La2TiGaO6 (P4/mmm)

This crystal was built from La2TiAlO6 (P4/mmm; itself made from LaAlO3 by substitution) by replacing Al by Ga.

How was it computed?
We optimised the atoms and lattice with plane-wave PBEsol, keeping the symmetry. For comparison we relaxed it with the machine-learned potential MACE-MPA-0.

Computing times, on virtual CPUs of a shared Intel Xeon (Granite Rapids) server
Method | k-points | One run
PBEsol | 9×9×4 | 2 min on 1 CPU
HSE06 | 5×5×3 | 8.8 min on 2 CPUs
MACE-MPA-0 | n/a | under 1 s on 1 CPU
One run is the wall time to compute the 10-atom cell from scratch, at fixed geometry with those k-points, plus any analysis of its bands, orbitals and charges, which differs between methods.

A machine-learned potential finds that this structure, once disturbed, distorts and gains at least 60 meV per atom. The density of states is a broadened average over interpolated bands, and can be 20% or more from the value at the Fermi level itself. The spins were started parallel, and another order may lie lower.

Where are the atoms?
Tetragonal, P4/mmm (No. 123), with a = 3.887 Å, c = 7.793 Å
O 2f (0, 1/2, 0), 2g (0, 0, 0.247), 2e (0, 1/2, 1/2)
Ga 1a (0, 0, 0)
Ti 1b (0, 0, 1/2)
La 2h (1/2, 1/2, 0.246)

What does the calculation predict?
Property | PBEsol | MACE-MPA-0
Formation energy (eV/atom) | −2.986 | n/a
Spin moment per atom (μB) | 0.07 | n/a
Volume per atom (Å³) | 11.77 | 12.16
Bulk modulus (GPa) | n/a | 195
Density of states at E_F (states/eV per atom) | 0.35 | n/a

It has no band gap in PBEsol, and the states at the Fermi level are mainly Ti d and La f.

What is known of its stability?
At 0 K, MACE-MPA-0 finds it unstable, with imaginary vibration in a supercell of 40 atoms (down to 184i cm⁻¹).